Relaxed structures from a DFT study of Br on Se's site in GeSe (Pnma)

They can include metastable forms and reference structures, such as a clean host or a free molecule. Learned potentials proposed many of the starting structures, and made any amorphous part.

A periodic cell (GeSe), relaxed in r2SCAN+rVV10:
{"group": "P-1", "cell": {"a": 3.797, "b": 4.549, "c": 10.967, "alpha": 90.0, "beta": 90.0, "gamma": 90.0}, "sites": [["Ge", "2i", 0.2362, 0.3833, 0.378], ["Ge", "2i", 0.2543, 0.1111, 0.8784], ["Se", "2i", 0.2444, 0.5199, 0.1522], ["Se", "2i", 0.2613, 0.9856, 0.653]]}

A periodic cell (1 Br, 24 Ge and 23 Se atoms, charge +1), relaxed in r2SCAN+rVV10:
48
Lattice="0 -3.7969 -9.0978 0 -11.3908 0 -10.9665 0 -4.5489" pbc="T T T"
Se -9.345 -12.312 -11.48
Se -9.33 -8.531 -11.468
Se -9.365 -4.701 -11.474
Ge -6.858 -12.167 -11.021
Ge -6.898 -4.78 -10.993
Ge -6.851 -8.471 -10.886
Ge -1.322 -12.364 -9.617
Ge -1.294 -8.639 -9.552
Ge -1.261 -4.703 -9.584
Br -7.24 -2.803 -9.271
Se -7.142 -10.408 -9.225
Se -7.174 -6.575 -9.213
Se -3.805 -12.398 -9.067
Se -3.748 -4.807 -9.066
Se -3.785 -8.591 -9.043
Ge -9.599 -10.42 -8.573
Ge -9.619 -6.63 -8.55
Ge -10.254 -2.839 -8.2
Ge -4.167 -10.508 -7.394
Ge -4.12 -6.695 -7.377
Ge -4.131 -2.917 -7.397
Se -9.182 -8.52 -6.903
Se -9.287 -12.278 -6.841
Se -1.68 -10.479 -6.75
Se -1.643 -6.696 -6.753
Se -9.286 -4.76 -6.819
Se -1.673 -2.876 -6.768
Ge -6.782 -12.313 -6.256
Ge -6.694 -8.493 -6.248
Ge -6.76 -4.657 -6.23
Ge -1.351 -12.362 -5.096
Ge -1.309 -8.589 -5.059
Ge -1.319 -4.784 -5.107
Se -7.132 -10.412 -4.596
Se -7.084 -6.595 -4.561
Se -3.794 -12.41 -4.469
Se -3.779 -8.608 -4.467
Se -3.769 -4.799 -4.489
Se -7.158 -2.783 -4.538
Ge -9.637 -10.408 -4.1
Ge -9.61 -6.617 -4.084
Ge -9.667 -2.833 -4.03
Ge -4.118 -10.51 -2.772
Ge -4.111 -6.714 -2.802
Ge -4.091 -2.931 -2.825
Se -1.632 -10.464 -2.211
Se -1.636 -6.676 -2.199
Se -1.566 -2.886 -2.136

A periodic cell (1 Br, 24 Ge and 23 Se atoms, charge -1), relaxed in r2SCAN+rVV10:
48
Lattice="0 -3.7969 -9.0978 0 -11.3908 0 -10.9665 0 -4.5489" pbc="T T T"
Se -9.152 -8.471 -11.477
Se -9.158 -4.818 -11.523
Se -9.188 -12.329 -11.427
Ge -6.7 -5.412 -11.31
Ge -6.693 -8.034 -10.982
Ge -6.755 -12.2 -10.686
Ge -1.221 -8.672 -9.577
Ge -1.226 -4.69 -9.592
Br -7.276 -2.787 -9.138
Se -3.774 -12.412 -9.037
Se -7.142 -10.402 -8.996
Se -3.712 -8.603 -9.006
Se -3.702 -4.839 -9.041
Se -7.091 -6.548 -8.933
Ge -9.616 -10.408 -8.646
Ge -9.572 -6.627 -8.618
Ge -10.229 -2.834 -8.233
Ge -4.132 -10.513 -7.367
Ge -4.115 -2.946 -7.367
Ge -4.086 -6.721 -7.337
Se -9.393 -8.517 -6.913
Se -9.474 -12.214 -6.841
Se -9.39 -4.79 -6.838
Ge -6.949 -12.208 -6.659
Se -1.658 -10.494 -6.705
Se -1.604 -6.71 -6.692
Se -1.649 -2.875 -6.73
Ge -6.881 -8.469 -6.447
Ge -6.853 -4.684 -6.414
Ge -1.338 -4.794 -5.058
Ge -1.394 -12.358 -5.029
Ge -1.363 -8.6 -4.97
Se -7.253 -2.727 -4.858
Se -7.083 -10.423 -4.751
Se -7.069 -6.588 -4.682
Se -3.854 -12.449 -4.452
Se -3.845 -8.613 -4.482
Se -3.803 -4.795 -4.481
Ge -9.664 -2.877 -4.097
Ge -9.473 -10.466 -4.043
Ge -9.494 -6.625 -3.997
Ge -4.349 -10.556 -2.779
Ge -4.243 -6.723 -2.809
Ge -4.052 -2.949 -2.767
Se -1.77 -10.486 -2.201
Se -1.707 -6.69 -2.221
Se -1.504 -2.898 -2.15
Ge -1.303 -8.586 -0.567

A periodic cell (1 Br, 24 Ge and 23 Se atoms, atomic moments summing to 0.5 μB), relaxed in r2SCAN+rVV10:
48
Lattice="0 -3.7969 -9.0978 0 -11.3908 0 -10.9665 0 -4.5489" pbc="T T T"
Se -9.326 -12.301 -11.468
Se -9.316 -8.525 -11.463
Se -9.341 -4.711 -11.477
Ge -6.833 -12.147 -11.056
Ge -6.857 -4.794 -11.023
Ge -6.84 -8.488 -10.857
Ge -1.328 -12.366 -9.6
Ge -1.305 -8.62 -9.566
Ge -1.272 -4.709 -9.555
Br -7.236 -2.818 -9.263
Se -7.134 -10.424 -9.194
Se -7.183 -6.569 -9.215
Se -3.81 -12.394 -9.064
Se -3.8 -8.582 -9.062
Se -3.774 -4.799 -9.052
Ge -9.598 -10.441 -8.552
Ge -9.623 -6.629 -8.546
Ge -10.282 -2.858 -8.215
Ge -4.176 -10.498 -7.399
Ge -4.146 -6.69 -7.372
Ge -4.156 -2.903 -7.362
Se -9.198 -8.515 -6.889
Se -9.315 -12.282 -6.816
Se -1.676 -10.478 -6.757
Se -1.659 -6.694 -6.766
Se -9.298 -4.755 -6.83
Se -1.662 -2.875 -6.778
Ge -6.8 -12.319 -6.305
Ge -6.711 -8.496 -6.257
Ge -6.76 -4.683 -6.278
Ge -1.319 -12.362 -5.098
Ge -1.317 -8.581 -5.071
Ge -1.328 -4.766 -5.108
Se -7.107 -10.421 -4.6
Se -7.141 -2.804 -4.579
Se -3.775 -12.404 -4.464
Se -3.779 -8.597 -4.463
Se -7.058 -6.603 -4.538
Se -3.783 -4.791 -4.493
Ge -9.615 -10.418 -4.093
Ge -9.584 -6.619 -4.075
Ge -9.64 -2.838 -4.042
Ge -4.122 -10.506 -2.763
Ge -4.116 -6.697 -2.794
Ge -4.126 -2.917 -2.809
Se -1.621 -10.473 -2.183
Se -1.636 -6.68 -2.198
Se -1.58 -2.872 -2.151

A periodic cell (1 Br, 24 Ge and 23 Se atoms, atomic moments summing to 0.5 μB), relaxed in r2SCAN+rVV10:
48
Lattice="0 -3.7969 -9.0978 0 -11.3908 0 -10.9665 0 -4.5489" pbc="T T T"
Se -9.33 -12.321 -11.501
Se -9.318 -8.537 -11.494
Se -9.35 -4.717 -11.493
Ge -6.826 -12.084 -11.191
Ge -6.874 -4.752 -10.971
Ge -6.846 -8.489 -10.881
Ge -1.348 -12.374 -9.606
Ge -1.32 -8.647 -9.556
Ge -1.296 -4.704 -9.582
Se -7.139 -10.433 -9.257
Br -7.269 -2.856 -9.266
Se -7.181 -6.574 -9.212
Se -3.837 -12.399 -9.096
Se -3.82 -8.592 -9.089
Se -3.791 -4.808 -9.083
Ge -9.605 -10.441 -8.599
Ge -9.623 -6.643 -8.562
Ge -10.353 -2.861 -8.225
Ge -4.202 -10.505 -7.425
Ge -4.158 -6.702 -7.405
Ge -4.176 -2.909 -7.396
Se -9.346 -12.295 -6.869
Se -9.197 -8.532 -6.918
Se -1.681 -10.481 -6.8
Se -1.661 -6.702 -6.804
Se -9.323 -4.772 -6.837
Se -1.672 -2.881 -6.829
Ge -6.834 -12.353 -6.354
Ge -6.715 -8.506 -6.271
Ge -6.811 -4.695 -6.322
Ge -1.315 -4.772 -5.161
Ge -1.288 -12.372 -5.143
Ge -1.299 -8.593 -5.113
Se -7.128 -10.449 -4.649
Se -7.15 -2.816 -4.616
Se -3.751 -12.418 -4.516
Se -3.765 -8.608 -4.497
Se -7.056 -6.623 -4.524
Se -3.76 -4.798 -4.533
Ge -9.63 -10.43 -4.115
Ge -9.597 -6.637 -4.105
Ge -9.63 -2.841 -4.06
Ge -4.12 -2.916 -2.873
Ge -4.129 -10.519 -2.806
Ge -4.113 -6.704 -2.84
Se -1.633 -10.47 -2.211
Se -1.646 -6.686 -2.202
Se -1.6 -2.889 -2.165

A periodic cell (1 Br, 24 Ge and 23 Se atoms, charge -1), relaxed in r2SCAN+rVV10:
48
Lattice="0 -3.7969 -9.0978 0 -11.3908 0 -10.9665 0 -4.5489" pbc="T T T"
Ge -9.786 -14.134 -13.121
Ge -9.551 -6.572 -13.009
Ge -6.693 -13.013 -11.632
Se -9.194 -12.354 -11.426
Se -9.192 -8.465 -11.35
Se -9.232 -4.563 -11.438
Ge -6.78 -4.139 -11.027
Ge -6.744 -8.394 -10.569
Ge -1.282 -12.288 -9.627
Ge -1.247 -8.595 -9.606
Ge -1.23 -4.722 -9.58
Se -3.766 -12.38 -9.062
Se -3.712 -4.778 -9.058
Se -7.056 -10.35 -9.05
Se -3.744 -8.55 -9.039
Se -7.122 -6.486 -8.976
Br -7.175 -2.817 -8.832
Ge -9.488 -10.344 -8.644
Ge -9.586 -6.511 -8.594
Ge -10.15 -2.786 -8.199
Ge -4.112 -10.483 -7.388
Ge -4.114 -6.672 -7.372
Ge -4.109 -2.896 -7.385
Se -9.423 -8.417 -6.938
Se -9.358 -12.207 -6.812
Se -1.598 -10.452 -6.747
Ge -6.912 -8.303 -6.709
Se -1.627 -6.628 -6.724
Se -9.438 -4.72 -6.732
Se -1.635 -2.858 -6.721
Ge -6.861 -12.276 -6.304
Ge -6.89 -4.642 -6.3
Ge -1.323 -12.335 -5.071
Ge -1.252 -8.528 -5.063
Ge -1.356 -4.758 -5.015
Se -7.314 -10.199 -4.858
Se -7.066 -6.601 -4.653
Se -7.128 -2.726 -4.569
Se -3.804 -12.374 -4.494
Se -3.738 -8.588 -4.515
Se -3.833 -4.771 -4.508
Ge -9.486 -6.608 -3.939
Ge -3.999 -10.457 -2.825
Ge -4.34 -6.74 -2.848
Ge -4.188 -2.897 -2.832
Se -1.559 -10.439 -2.197
Se -1.76 -6.638 -2.194
Se -1.585 -2.853 -2.182

A periodic cell (1 Br, 24 Ge and 23 Se atoms, charge -1), relaxed in r2SCAN+rVV10:
48
Lattice="0 -3.7969 -9.0978 0 -11.3908 0 -10.9665 0 -4.5489" pbc="T T T"
Se -9.408 -8.521 -11.509
Ge -6.67 -5.747 -11.512
Se -9.117 -4.856 -11.532
Se -8.998 -12.235 -11.44
Ge -6.969 -8.336 -11.109
Ge -6.601 -11.083 -10.995
Br -7.137 -2.85 -9.216
Se -3.772 -12.454 -9.136
Se -3.747 -8.646 -9.129
Se -3.716 -4.866 -9.132
Se -7.17 -6.793 -9.041
Ge -9.572 -10.419 -8.58
Se -7.063 -10.407 -8.639
Ge -9.621 -6.7 -8.604
Ge -9.606 -2.839 -8.644
Ge -4.109 -10.567 -7.467
Ge -4.103 -6.76 -7.456
Ge -4.031 -2.975 -7.433
Se -9.367 -4.752 -6.968
Se -9.383 -12.335 -6.925
Se -1.528 -2.905 -6.891
Se -1.613 -10.51 -6.823
Se -9.412 -8.54 -6.828
Se -1.603 -6.745 -6.816
Ge -6.854 -12.232 -6.664
Ge -6.887 -8.483 -6.481
Ge -6.889 -4.708 -6.482
Ge -1.2 -12.396 -5.182
Ge -1.194 -4.812 -5.214
Ge -1.273 -8.626 -5.096
Se -7.352 -2.784 -4.883
Se -6.99 -10.447 -4.753
Se -7.209 -6.555 -4.751
Se -3.662 -4.828 -4.624
Se -3.674 -12.451 -4.545
Se -3.757 -8.618 -4.531
Ge -9.808 -2.854 -4.088
Ge -9.351 -10.425 -4.027
Ge -9.659 -6.703 -4.044
Ge -4.141 -10.564 -2.865
Ge -3.98 -6.692 -2.913
Ge -3.942 -2.965 -2.899
Se -1.633 -10.517 -2.265
Se -1.55 -6.721 -2.257
Se -1.502 -2.933 -2.268
Ge -1.288 -8.63 -0.561
Ge -1.224 -1.008 -0.59
Ge -1.249 -4.82 -0.545

A periodic cell (1 Br, 24 Ge and 23 Se atoms, charge -1), relaxed in r2SCAN+rVV10:
48
Lattice="0 -3.7969 -9.0978 0 -11.3908 0 -10.9665 0 -4.5489" pbc="T T T"
Ge -9.959 -6.607 -12.989
Ge -6.807 -5.519 -11.7
Se -9.075 -12.271 -11.425
Se -9.13 -8.434 -11.401
Se -9.161 -4.727 -11.437
Ge -6.665 -7.943 -10.813
Ge -6.595 -12.18 -10.668
Br -7.167 -2.802 -9.172
Se -3.736 -12.366 -9.016
Se -7.016 -10.353 -8.981
Se -3.619 -8.592 -8.964
Se -3.663 -4.841 -9.033
Se -7.091 -6.513 -8.773
Ge -9.539 -10.337 -8.703
Ge -9.595 -6.585 -8.529
Ge -10.234 -2.768 -8.275
Ge -4.05 -2.928 -7.379
Ge -4.015 -10.496 -7.319
Ge -3.909 -6.731 -7.264
Se -9.436 -12.147 -6.904
Se -9.358 -8.524 -6.884
Se -9.386 -4.686 -6.817
Ge -6.922 -12.158 -6.695
Ge -6.808 -8.254 -6.663
Se -1.44 -6.653 -6.668
Se -1.585 -2.83 -6.707
Se -1.566 -10.477 -6.62
Ge -6.844 -4.596 -6.354
Ge -1.272 -4.729 -5.048
Ge -1.472 -12.306 -4.93
Ge -1.347 -8.595 -4.852
Se -7.482 -2.608 -4.858
Se -7.069 -10.382 -4.808
Se -7.025 -6.522 -4.72
Se -3.798 -8.573 -4.577
Se -3.987 -12.547 -4.536
Se -3.746 -4.811 -4.525
Ge -9.484 -10.398 -3.99
Ge -9.45 -6.576 -3.979
Ge -5.332 -10.974 -3.001
Ge -4.157 -6.796 -2.911
Ge -3.965 -2.999 -2.82
Se -1.925 -10.468 -2.218
Se -1.662 -6.696 -2.235
Se -1.463 -2.863 -2.156
Ge -1.276 -8.649 -0.629
Ge -1.163 -4.875 -0.515
Ge -1.227 -0.778 -0.547

A periodic cell (1 Br, 48 Ge and 47 Se atoms, charge -1), relaxed in r2SCAN+rVV10:
96
Lattice="-10.9665 0 9.0978 10.9665 0 9.0978 0 11.3908 9.0978" pbc="T T T"
Se -1.608 0.95 2.306
Ge -1.366 2.86 3.996
Br 3.752 1.019 4.503
Ge 1.317 4.739 5.071
Ge 0.779 0.999 5.466
Ge -4.123 0.964 6.253
Se 1.626 6.666 6.712
Se -1.592 4.816 6.804
Se -1.594 0.974 6.925
Se 1.562 2.954 6.902
Ge 4.105 2.874 7.407
Ge -1.379 6.718 8.499
Ge -1.469 2.955 8.637
Se -7.128 0.921 8.888
Se -3.922 2.897 8.965
Se 3.827 1.027 9.135
Se 7.089 2.84 9.124
Se 3.853 4.82 9.074
Se -3.868 6.715 9.074
Ge -9.611 0.91 9.665
Ge 1.292 1.035 9.703
Ge 1.35 4.854 9.692
Ge 1.047 8.576 9.711
Ge -5.256 0.406 10.678
Ge -4.156 4.7 10.672
Ge 6.84 0.95 10.821
Ge -4.126 8.563 10.787
Ge 6.812 4.707 10.856
Ge 4.183 9.611 11.174
Se -1.691 0.961 11.293
Se -9.349 2.81 11.333
Se -1.638 4.764 11.32
Se 1.759 10.411 11.328
Se 1.619 2.954 11.378
Se 1.661 6.767 11.387
Se -1.595 8.566 11.399
Ge -6.856 6.642 11.826
Ge -6.856 2.882 11.879
Ge 4.125 2.984 11.994
Ge 4.179 7.138 11.952
Ge -1.331 2.787 12.95
Ge -1.355 6.599 13.078
Ge -1.375 10.443 13.115
Se -7.11 8.551 13.528
Se 3.845 0.957 13.553
Se -3.872 2.849 13.562
Se -7.132 4.769 13.568
Se -3.863 6.634 13.62
Se 7.114 6.674 13.646
Se 7.114 2.861 13.698
Se -3.861 10.446 13.667
Se 3.853 4.736 13.775
Se 3.904 8.575 14.029
Ge 1.319 1.005 14.077
Ge 1.371 4.729 14.208
Ge 1.409 8.571 14.276
Ge -4.162 0.97 15.252
Ge -4.15 4.699 15.283
Ge 6.83 8.617 15.279
Ge 6.862 4.763 15.448
Ge -4.149 8.513 15.356
Se -1.66 0.977 15.886
Se 1.587 2.797 15.897
Se -1.648 4.725 15.895
Se 9.346 8.607 15.89
Se 1.546 6.618 15.965
Se -1.655 8.546 15.976
Se 1.53 10.461 16.049
Ge -6.92 10.464 16.199
Ge 4.128 3.007 16.288
Ge 4.08 6.752 16.263
Ge -6.839 6.6 16.375
Ge 4.069 10.554 16.465
Ge -1.376 2.85 17.604
Ge -1.365 6.596 17.616
Ge 9.586 10.486 17.587
Ge -1.445 10.444 17.765
Se -7.345 8.629 17.901
Se 3.86 4.74 18.116
Se 3.881 8.585 18.097
Se -3.996 10.298 18.115
Se -3.871 6.566 18.209
Se 7.096 10.468 18.201
Ge 1.393 4.699 18.658
Ge 1.385 8.554 18.661
Ge -4.02 8.457 19.872
Se 1.62 6.625 20.356
Se -1.557 8.547 20.428
Se 1.632 10.446 20.41
Se -1.626 4.741 20.509
Ge 4.128 10.479 20.932
Ge -1.324 10.557 22.07
Ge -1.373 6.666 22.203
Se -3.849 10.482 22.645
Ge 1.348 8.539 23.155
Se 1.558 10.473 24.831

A periodic cell (1 Br, 48 Ge and 47 Se atoms, atomic moments summing to 0.5 μB), relaxed in r2SCAN+rVV10:
96
Lattice="-10.9665 0 9.0978 10.9665 0 9.0978 0 11.3908 9.0978" pbc="T T T"
Se -1.631 0.957 2.293
Ge -1.401 2.852 3.997
Br 3.878 0.968 4.427
Ge 1.341 4.742 5.067
Ge 0.723 0.943 5.403
Ge -4.153 0.948 6.243
Se 1.567 2.883 6.839
Se 1.622 6.645 6.771
Se -1.565 0.958 6.908
Se -1.609 4.761 6.853
Ge 4.108 2.839 7.349
Ge -1.312 2.919 8.612
Ge -1.355 6.665 8.556
Se -7.081 0.959 9.055
Se 3.871 0.959 9.077
Se -3.832 2.84 9.117
Se 7.082 2.848 9.114
Se 3.868 4.749 9.054
Se -3.873 6.633 9.126
Ge -9.586 0.944 9.605
Ge 1.358 0.943 9.633
Ge 1.345 4.743 9.619
Ge 1.344 8.54 9.623
Ge -4.098 0.947 10.839
Ge 6.816 0.942 10.818
Ge -4.106 4.735 10.836
Ge 6.833 4.745 10.833
Ge -4.133 8.533 10.833
Se -9.343 2.836 11.335
Se 1.603 2.843 11.333
Se 1.601 6.641 11.335
Se 1.619 10.443 11.335
Se -1.599 0.954 11.406
Se -1.607 4.756 11.415
Se -1.61 8.556 11.406
Ge -6.835 3.004 11.754
Ge 4.13 10.335 11.768
Ge 4.113 2.864 11.882
Ge 4.112 6.635 11.88
Ge -6.86 6.686 11.879
Ge -1.365 2.848 13.125
Ge -1.363 6.653 13.128
Ge -1.399 10.451 13.095
Se 3.887 0.963 13.604
Se -7.105 4.756 13.571
Se 3.875 4.753 13.604
Se -7.096 8.564 13.605
Se 3.866 8.564 13.578
Se -3.877 2.837 13.666
Se 7.078 2.847 13.675
Se -3.877 6.644 13.681
Se 7.092 6.633 13.684
Se -3.89 10.435 13.673
Ge 1.371 0.945 14.162
Ge 1.366 4.737 14.16
Ge 1.349 8.547 14.173
Ge -4.1 0.946 15.386
Ge -4.129 4.735 15.382
Ge 6.839 4.749 15.41
Ge -4.133 8.531 15.404
Ge 6.838 8.54 15.381
Se -1.596 0.955 15.941
Se 1.616 2.837 15.88
Se -1.616 4.747 15.943
Se 1.624 6.635 15.87
Se 9.35 8.558 15.947
Se -1.616 8.549 15.951
Se 1.558 10.393 15.955
Ge 4.117 2.862 16.439
Ge -6.833 6.646 16.446
Ge -6.847 10.455 16.431
Ge 4.101 10.479 16.44
Ge 4.129 6.67 16.451
Ge -1.369 2.849 17.657
Ge -1.359 6.638 17.65
Ge -1.324 10.387 17.713
Ge 9.601 10.451 17.66
Se 3.869 4.753 18.175
Se -3.876 6.643 18.22
Se -7.096 8.561 18.164
Se 3.862 8.57 18.15
Se -3.844 10.442 18.216
Se 7.083 10.432 18.211
Ge 1.339 4.745 18.728
Ge 1.339 8.543 18.714
Ge -4.115 8.54 19.932
Se 1.594 6.643 20.439
Se 1.597 10.434 20.433
Se -1.609 4.748 20.5
Se -1.613 8.549 20.511
Ge 4.111 10.457 20.979
Ge -1.359 6.649 22.219
Ge -1.367 10.449 22.225
Se -3.88 10.443 22.766
Ge 1.362 8.545 23.261
Se 1.616 10.441 24.982

A periodic cell (1 Br, 48 Ge and 47 Se atoms, charge +1), relaxed in r2SCAN+rVV10:
96
Lattice="-10.9665 0 9.0978 10.9665 0 9.0978 0 11.3908 9.0978" pbc="T T T"
Se -1.651 0.957 2.278
Ge -1.39 2.854 3.969
Br 3.828 0.954 4.42
Ge 1.33 4.747 5.095
Ge 0.663 0.957 5.441
Ge -4.154 0.958 6.219
Se -1.629 4.77 6.847
Se 1.629 6.647 6.793
Se -1.591 0.958 6.919
Se 1.575 2.895 6.853
Ge 4.106 2.831 7.377
Ge -1.355 6.672 8.542
Ge -1.315 2.936 8.597
Se -7.105 0.951 9.066
Se 3.851 0.952 9.09
Se -3.824 2.851 9.112
Se 7.09 2.86 9.107
Se 3.843 4.739 9.066
Se -3.859 6.654 9.123
Ge -9.601 0.952 9.629
Ge 1.332 4.745 9.646
Ge 1.353 0.956 9.659
Ge 1.331 8.544 9.654
Ge -4.105 0.96 10.824
Ge 6.805 0.957 10.8
Ge -4.121 4.75 10.813
Ge 6.822 4.749 10.819
Ge -4.143 8.553 10.815
Se -9.342 2.844 11.349
Se 1.615 6.644 11.348
Se 1.63 10.449 11.345
Se -1.62 0.959 11.402
Se 1.614 2.854 11.354
Se -1.634 4.763 11.409
Se -1.629 8.555 11.398
Ge -6.846 2.984 11.797
Ge 4.126 10.312 11.804
Ge 4.115 2.852 11.916
Ge 4.114 6.619 11.909
Ge -6.857 6.681 11.911
Ge -1.363 2.859 13.11
Ge -1.364 6.657 13.114
Ge -1.389 10.452 13.069
Se 3.858 0.955 13.626
Se 3.849 4.741 13.622
Se -7.126 4.751 13.593
Se 3.841 8.542 13.598
Se -7.118 8.559 13.625
Se -3.864 2.853 13.666
Se 7.098 2.857 13.663
Se -3.865 6.656 13.675
Se 7.104 6.65 13.672
Se -3.87 10.447 13.663
Ge 1.356 0.956 14.204
Ge 1.349 4.752 14.2
Ge 1.33 8.55 14.196
Ge -4.115 0.959 15.372
Ge -4.14 4.75 15.366
Ge 6.831 4.76 15.383
Ge -4.136 8.547 15.386
Ge 6.826 8.555 15.364
Se -1.624 0.954 15.94
Se 1.621 2.856 15.904
Se -1.64 4.75 15.939
Se 1.631 6.653 15.896
Se -1.628 8.536 15.944
Se 9.328 8.554 15.934
Se 1.569 10.405 15.952
Ge 4.115 2.856 16.468
Ge -6.838 6.641 16.475
Ge 4.129 6.652 16.483
Ge -6.856 10.441 16.46
Ge 4.1 10.463 16.473
Ge -1.373 2.852 17.642
Ge -1.353 6.634 17.641
Ge 9.597 10.446 17.641
Ge -1.319 10.37 17.696
Se 3.846 4.743 18.189
Se -3.859 6.645 18.219
Se -7.118 8.554 18.18
Se 3.844 8.557 18.167
Se 7.092 10.447 18.205
Se -3.827 10.459 18.208
Ge 1.337 8.557 18.748
Ge 1.326 4.751 18.756
Ge -4.123 8.555 19.902
Se 1.612 6.654 20.448
Se -1.627 4.75 20.489
Se -1.637 8.54 20.506
Se 1.617 10.45 20.453
Ge 4.119 10.448 21.017
Ge -1.361 6.646 22.207
Ge -1.365 10.446 22.205
Se -3.864 10.453 22.763
Ge 1.348 8.547 23.293
Se 1.617 10.442 25

A periodic cell (48 Ge and 48 Se atoms), relaxed in r2SCAN+rVV10:
96
Lattice="-10.9665 0 9.0978 10.9665 0 9.0978 0 11.3908 9.0978" pbc="T T T"
Se -1.628 0.944 2.315
Ge -1.355 2.842 4.015
Se 3.856 0.952 4.508
Ge 1.355 0.955 5.082
Ge 1.354 4.751 5.082
Ge -4.128 0.945 6.291
Se 1.626 2.854 6.782
Se 1.625 6.65 6.783
Se -1.628 0.944 6.864
Se -1.625 4.741 6.864
Ge 4.127 2.853 7.358
Ge -1.355 2.842 8.564
Ge -1.354 6.639 8.565
Se -7.111 0.952 9.057
Se 3.856 0.952 9.057
Se -3.855 2.844 9.14
Se 7.111 2.844 9.139
Se 3.854 4.751 9.056
Se -3.854 6.64 9.14
Ge -9.612 0.955 9.631
Ge 1.355 0.955 9.631
Ge 1.353 4.752 9.631
Ge 1.355 8.548 9.632
Ge -4.128 0.945 10.84
Ge 6.838 0.945 10.84
Ge -4.125 4.741 10.841
Ge 6.841 4.741 10.842
Ge -4.126 8.538 10.838
Se -9.34 2.854 11.331
Se 1.626 2.854 11.331
Se 1.625 6.65 11.332
Se 1.628 10.447 11.331
Se -1.628 0.944 11.413
Se -1.625 4.741 11.413
Se -1.626 8.537 11.413
Ge -6.84 2.853 11.907
Ge 4.126 2.853 11.907
Ge -6.841 6.65 11.903
Ge 4.126 6.65 11.903
Ge 4.128 10.446 11.905
Ge -1.355 2.842 13.113
Ge -1.353 6.639 13.114
Ge -1.355 10.436 13.114
Se 3.856 0.952 13.606
Se -7.112 4.751 13.605
Se 3.854 4.751 13.605
Se -7.111 8.547 13.605
Se 3.855 8.547 13.605
Se -3.855 2.844 13.688
Se 7.111 2.844 13.688
Se -3.854 6.639 13.688
Se 7.112 6.64 13.688
Se -3.856 10.439 13.688
Ge 1.355 0.955 14.18
Ge 1.353 4.751 14.18
Ge 1.355 8.549 14.181
Ge -4.128 0.945 15.389
Ge -4.125 4.741 15.39
Ge 6.841 4.741 15.39
Ge -4.126 8.538 15.387
Ge 6.84 8.538 15.387
Se 1.626 2.854 15.88
Se 1.625 6.649 15.881
Se 1.628 10.447 15.88
Se -1.628 0.944 15.962
Se -1.625 4.741 15.962
Se -1.626 8.537 15.962
Se 9.34 8.537 15.962
Ge 4.126 2.853 16.456
Ge -6.841 6.65 16.452
Ge 4.125 6.65 16.452
Ge -6.838 10.446 16.454
Ge 4.128 10.446 16.454
Ge -1.355 2.842 17.662
Ge -1.353 6.639 17.663
Ge -1.355 10.436 17.663
Ge 9.612 10.436 17.663
Se 3.854 4.751 18.154
Se -3.854 6.639 18.238
Se -7.111 8.547 18.154
Se 3.855 8.547 18.154
Se -3.856 10.439 18.236
Se 7.111 10.439 18.237
Ge 1.353 4.752 18.729
Ge 1.355 8.548 18.73
Ge -4.126 8.538 19.936
Se 1.625 6.65 20.43
Se 1.628 10.447 20.429
Se -1.625 4.741 20.51
Se -1.626 8.537 20.511
Ge 4.129 10.446 21.003
Ge -1.353 6.639 22.212
Ge -1.355 10.436 22.212
Se -3.856 10.439 22.786
Ge 1.355 8.549 23.279
Se 1.628 10.447 24.978

A periodic cell (1 Br, 48 Ge and 47 Se atoms, charge -1), relaxed in r2SCAN+rVV10:
96
Lattice="-10.9665 0 9.0978 10.9665 0 9.0978 0 11.3908 9.0978" pbc="T T T"
Se -1.631 0.96 2.275
Ge -1.372 2.862 3.973
Br 3.737 1.052 4.561
Ge 1.32 4.72 5.038
Ge 0.83 0.997 5.44
Ge -4.137 0.959 6.228
Se 1.578 6.644 6.679
Se -1.573 0.966 6.905
Se 1.559 2.949 6.896
Se -1.648 4.758 6.855
Ge 4.109 2.888 7.39
Ge -1.345 6.667 8.538
Ge -1.353 2.918 8.612
Se -7.092 0.902 8.989
Se 3.867 4.838 9.039
Se 3.872 1.01 9.112
Se -3.855 2.846 9.123
Se 7.075 2.867 9.131
Se -3.853 6.658 9.136
Ge -9.546 0.879 9.612
Ge 1.229 8.566 9.584
Ge 1.393 1.042 9.659
Ge 1.386 4.838 9.666
Ge -4.185 0.934 10.847
Ge 6.814 0.961 10.822
Ge -4.126 4.751 10.817
Ge 6.758 4.782 10.849
Ge -4.142 8.556 10.823
Se -9.353 2.793 11.314
Se 1.678 6.769 11.318
Se 1.695 10.36 11.298
Se -1.648 0.951 11.409
Se 1.629 2.943 11.367
Se -1.626 4.764 11.405
Se -1.625 8.555 11.397
Ge 4.194 9.801 11.61
Ge 4.17 7.217 11.689
Ge -6.876 2.847 11.874
Ge -6.864 6.644 11.855
Ge 4.129 2.985 12.009
Ge -1.357 2.85 13.103
Ge -1.344 6.653 13.112
Ge -1.35 10.454 13.068
Se 3.846 0.959 13.579
Se -7.133 4.748 13.554
Se -7.111 8.548 13.556
Se -3.872 2.856 13.664
Se 7.1 2.857 13.658
Se -3.855 6.655 13.673
Se 7.111 6.657 13.674
Se -3.846 10.45 13.659
Se 3.882 4.73 13.766
Se 3.947 8.592 13.924
Ge 1.331 0.99 14.13
Ge 1.439 4.728 14.195
Ge 1.454 8.568 14.233
Ge -4.141 0.968 15.381
Ge -4.148 4.749 15.37
Ge 6.796 4.759 15.378
Ge -4.13 8.552 15.377
Ge 6.825 8.559 15.371
Se 1.569 2.808 15.918
Se -1.649 4.757 15.947
Se 1.59 6.638 15.939
Se 9.343 8.562 15.944
Se -1.648 0.965 15.957
Se -1.632 8.544 15.953
Se 1.565 10.449 16.025
Ge -6.894 6.638 16.303
Ge -6.901 10.482 16.29
Ge 4.081 2.862 16.365
Ge 4.088 6.649 16.408
Ge 4.1 10.491 16.452
Ge 9.614 10.449 17.648
Ge -1.384 2.866 17.659
Ge -1.362 6.635 17.653
Ge -1.328 10.402 17.693
Se -7.213 8.559 17.91
Se 3.862 4.71 18.143
Se 3.864 8.564 18.14
Se -3.866 6.666 18.225
Se -3.836 10.449 18.215
Se 7.103 10.451 18.222
Ge 1.372 4.7 18.704
Ge 1.366 8.567 18.704
Ge -4.066 8.563 19.916
Se 1.617 6.636 20.393
Se 1.613 10.476 20.415
Se -1.647 4.762 20.51
Se -1.591 8.55 20.535
Ge 4.104 10.476 20.963
Ge -1.359 6.635 22.236
Ge -1.357 10.469 22.227
Se -3.853 10.461 22.775
Ge 1.347 8.555 23.175
Se 1.571 10.456 24.88
